Relaxed structures: In3GaSe3S

In strained In3GaSe3S, one Se atom in 12 (site 2 of 3) was replaced by P or Br. All runs used one cell of 32 atoms, in which the atoms and the lattice normal to the strained plane relaxed.

In3GaSe3S (P3m1), under -1.5% of biaxial strain in the (0001) plane (on the ordered crystal's own axes), relaxed in PBE+D3(BJ) (VASP):
{"group": "P3m1", "cell": {"a": 3.867, "c": 16.676}, "sites": [["Ga", "1c", "2/3", "1/3", 0.3287], ["In", "1a", 0, 0, 0.6676], ["In", "1a", 0, 0, 0.8343], ["In", "1c", "2/3", "1/3", 0.1712], ["S", "1a", 0, 0, 0.0996], ["Se", "1a", 0, 0, 0.3971], ["Se", "1c", "2/3", "1/3", 0.5846], ["Se", "1c", "2/3", "1/3", 0.9168]]}

P substituting for Se (site 2 of 3) in In3GaSe3S (P3m1), under -1.5% of biaxial strain in the (0001) plane (on the ordered crystal's own axes), 1 in 12, spin-polarized, relaxed in PBE+D3(BJ) (VASP):
{"group": "P3m1", "cell": {"a": 7.733, "c": 16.37}, "sites": [["Ga", "1a", 0, 0, 0.6691], ["Ga", "3d", 0.5096, 0.0191, 0.6654], ["In", "1a", 0, 0, 0.8292], ["In", "1c", "2/3", "1/3", 0.1654], ["In", "1c", "2/3", "1/3", 0.3351], ["In", "3d", 0.167, 0.334, 0.1657], ["In", "3d", 0.1672, 0.3344, 0.3358], ["In", "3d", 0.5002, 0.0005, 0.8265], ["P", "1c", "2/3", "1/3", 0.6011], ["S", "1c", "2/3", "1/3", 0.9009], ["S", "3d", 0.1674, 0.3348, 0.9007], ["Se", "1a", 0, 0, 0.0823], ["Se", "1a", 0, 0, 0.4191], ["Se", "3d", 0.0001, 0.5, 0.0817], ["Se", "3d", 0.1674, 0.3348, 0.6036], ["Se", "3d", 0.5007, 0.0014, 0.42]]}

Br substituting for Se (site 2 of 3) in In3GaSe3S (P3m1), under -1.5% of biaxial strain in the (0001) plane (on the ordered crystal's own axes), 1 in 12, spin-polarized, relaxed in PBE+D3(BJ) (VASP):
{"group": "P3m1", "cell": {"a": 7.733, "c": 16.687}, "sites": [["Br", "1c", "2/3", "1/3", 0.607], ["Ga", "1a", 0, 0, 0.6691], ["Ga", "3d", 0.0356, 0.5178, 0.6747], ["In", "1a", 0, 0, 0.8273], ["In", "1c", "2/3", "1/3", 0.1649], ["In", "1c", "2/3", "1/3", 0.3316], ["In", "3d", 0.0075, 0.5037, 0.8308], ["In", "3d", 0.1667, 0.3334, 0.1653], ["In", "3d", 0.167, 0.334, 0.332], ["S", "1c", "2/3", "1/3", 0.8964], ["S", "3d", 0.1643, 0.3286, 0.9023], ["Se", "1a", 0, 0, 0.0828], ["Se", "1a", 0, 0, 0.4149], ["Se", "3d", 0.0002, 0.5001, 0.0825], ["Se", "3d", 0.1667, 0.3333, 0.5992], ["Se", "3d", 0.5003, 0.0006, 0.4151]]}
